Relaxed structures: CdP2

A uniaxial stress strained CdP2 along [010]. Positive strain is tensile. The atoms and the rest of the lattice relaxed, so that the only stress is the imposed one.

CdP2 (Pna21), relaxed in PBEsol+D3(BJ) (VASP):
{"group": "Pna2_1", "cell": {"a": 9.794, "b": 5.327, "c": 5.09}, "sites": [["Cd", "4a", 0.1538, 0.8985, 0.9993], ["P", "4a", 0.0065, 0.2687, 0.85], ["P", "4a", 0.1213, 0.5601, 0.6545]]}

CdP2 (Pna21), relaxed in r2SCAN+D3(BJ) (our DFT code):
{"group": "Pna2_1", "cell": {"a": 9.889, "b": 5.398, "c": 5.165}, "sites": [["Cd", "4a", 0.1529, 0.8986, 0.9992], ["P", "4a", 0.0064, 0.2724, 0.8508], ["P", "4a", 0.1202, 0.5587, 0.6538]]}

CdP2 (Pna21), relaxed in PBEsol+D3 (SIESTA):
{"group": "Pna2_1", "cell": {"a": 9.768, "b": 5.329, "c": 5.108}, "sites": [["Cd", "4a", 0.1535, 0.8994, 0.999], ["P", "4a", 0.0062, 0.2672, 0.849], ["P", "4a", 0.1225, 0.5618, 0.6558]]}

CdP2 (Pna21), -0.5% uniaxial strain along [010], relaxed in r2SCAN (our DFT code):
{"group": "Pna2_1", "cell": {"a": 9.949, "b": 5.405, "c": 5.21}, "sites": [["Cd", "4a", 0.1526, 0.8989, 0.9997], ["P", "4a", 0.0059, 0.2731, 0.8505], ["P", "4a", 0.1198, 0.5585, 0.6536]]}

CdP2 (Pna21), -0.5% uniaxial strain along [010], relaxed in PBEsol (our DFT code):
{"group": "Pna2_1", "cell": {"a": 9.874, "b": 5.358, "c": 5.166}, "sites": [["Cd", "4a", 0.1528, 0.8992, 0.9998], ["P", "4a", 0.0059, 0.2702, 0.8494], ["P", "4a", 0.1211, 0.5603, 0.6546]]}

CdP2 (Pna21), -0.5% uniaxial strain along [010], relaxed in PBEsol+D3(BJ) (VASP):
{"group": "Pna2_1", "cell": {"a": 9.809, "b": 5.3, "c": 5.1}, "sites": [["Cd", "4a", 0.1543, 0.8983, 0.9996], ["P", "4a", 0.006, 0.2679, 0.8499], ["P", "4a", 0.1211, 0.5597, 0.6543]]}

CdP2 (Pna21), -0.5% uniaxial strain along [010], relaxed in PBEsol+D3 (SIESTA):
{"group": "Pna2_1", "cell": {"a": 9.782, "b": 5.303, "c": 5.118}, "sites": [["Cd", "4a", 0.1539, 0.8993, 0.9992], ["P", "4a", 0.0057, 0.2664, 0.8489], ["P", "4a", 0.1223, 0.5614, 0.6556]]}

CdP2 (Pna21), -1% uniaxial strain along [010], relaxed in r2SCAN (our DFT code):
{"group": "Pna2_1", "cell": {"a": 9.964, "b": 5.378, "c": 5.219}, "sites": [["Cd", "4a", 0.153, 0.8988, 0.9999], ["P", "4a", 0.0054, 0.2723, 0.8505], ["P", "4a", 0.1196, 0.5581, 0.6535]]}

CdP2 (Pna21), -1% uniaxial strain along [010], relaxed in PBEsol (our DFT code):
{"group": "Pna2_1", "cell": {"a": 9.889, "b": 5.331, "c": 5.175}, "sites": [["Cd", "4a", 0.1533, 0.8991, 0.0001], ["P", "4a", 0.0053, 0.2695, 0.8493], ["P", "4a", 0.1209, 0.56, 0.6544]]}

CdP2 (Pna21), -1% uniaxial strain along [010], relaxed in PBEsol+D3(BJ) (VASP):
{"group": "Pna2_1", "cell": {"a": 9.825, "b": 5.274, "c": 5.109}, "sites": [["Cd", "4a", 0.1547, 0.8981, 0.9998], ["P", "4a", 0.0054, 0.267, 0.8498], ["P", "4a", 0.1208, 0.5592, 0.6542]]}

CdP2 (Pna21), -1% uniaxial strain along [010], relaxed in PBEsol+D3 (SIESTA):
{"group": "Pna2_1", "cell": {"a": 9.796, "b": 5.276, "c": 5.128}, "sites": [["Cd", "4a", 0.1543, 0.8993, 0.9995], ["P", "4a", 0.0051, 0.2656, 0.8488], ["P", "4a", 0.1221, 0.561, 0.6555]]}

CdP2 (Pna21), -1.5% uniaxial strain along [010], relaxed in r2SCAN (our DFT code):
{"group": "Pna2_1", "cell": {"a": 9.979, "b": 5.351, "c": 5.229}, "sites": [["Cd", "4a", 0.1534, 0.8987, 0.0001], ["P", "4a", 0.0049, 0.2716, 0.8504], ["P", "4a", 0.1194, 0.5577, 0.6533]]}

CdP2 (Pna21), -1.5% uniaxial strain along [010], relaxed in PBEsol (our DFT code):
{"group": "Pna2_1", "cell": {"a": 9.904, "b": 5.304, "c": 5.184}, "sites": [["Cd", "4a", 0.1537, 0.899, 0.0003], ["P", "4a", 0.0048, 0.2686, 0.8492], ["P", "4a", 0.1207, 0.5595, 0.6542]]}

CdP2 (Pna21), -1.5% uniaxial strain along [010], relaxed in PBEsol+D3(BJ) (VASP):
{"group": "Pna2_1", "cell": {"a": 9.84, "b": 5.247, "c": 5.119}, "sites": [["Cd", "4a", 0.1552, 0.8979, 0.0001], ["P", "4a", 0.0049, 0.2661, 0.8497], ["P", "4a", 0.1206, 0.5588, 0.654]]}

CdP2 (Pna21), -1.5% uniaxial strain along [010], relaxed in r2SCAN+D3(BJ) (our DFT code):
{"group": "Pna2_1", "cell": {"a": 9.934, "b": 5.317, "c": 5.194}, "sites": [["Cd", "4a", 0.1541, 0.8982, 0.9999], ["P", "4a", 0.0049, 0.2701, 0.8506], ["P", "4a", 0.1196, 0.5575, 0.6533]]}

CdP2 (Pna21), -1.5% uniaxial strain along [010], relaxed in PBEsol+D3 (SIESTA):
{"group": "Pna2_1", "cell": {"a": 9.811, "b": 5.249, "c": 5.139}, "sites": [["Cd", "4a", 0.1547, 0.8992, 0.9997], ["P", "4a", 0.0046, 0.2649, 0.8488], ["P", "4a", 0.1219, 0.5606, 0.6553]]}

CdP2 (Pna21), -1.5% uniaxial strain along [010], other dimensions held, relaxed in r2SCAN (our DFT code):
{"group": "Pna2_1", "cell": {"a": 9.935, "b": 5.351, "c": 5.201}, "sites": [["Cd", "4a", 0.1535, 0.8985, 0.9998], ["P", "4a", 0.0053, 0.2713, 0.8506], ["P", "4a", 0.1197, 0.558, 0.6535]]}

CdP2 (Pna21), -1.5% uniaxial strain along [010], other dimensions held, relaxed in PBEsol (our DFT code):
{"group": "Pna2_1", "cell": {"a": 9.858, "b": 5.304, "c": 5.157}, "sites": [["Cd", "4a", 0.1538, 0.8987, 0], ["P", "4a", 0.0052, 0.2684, 0.8494], ["P", "4a", 0.1209, 0.5598, 0.6544]]}

CdP2 (Pna21), -1.5% uniaxial strain along [010], other dimensions held, relaxed in PBEsol+D3(BJ) (VASP):
{"group": "Pna2_1", "cell": {"a": 9.794, "b": 5.247, "c": 5.09}, "sites": [["Cd", "4a", 0.1553, 0.8977, 0.9997], ["P", "4a", 0.0053, 0.2659, 0.8499], ["P", "4a", 0.1208, 0.559, 0.6542]]}

CdP2 (Pna21), -1.5% uniaxial strain along [010], other dimensions held, relaxed in PBEsol+D3 (SIESTA):
{"group": "Pna2_1", "cell": {"a": 9.768, "b": 5.249, "c": 5.108}, "sites": [["Cd", "4a", 0.1548, 0.8989, 0.9994], ["P", "4a", 0.005, 0.2646, 0.8489], ["P", "4a", 0.1221, 0.5608, 0.6555]]}
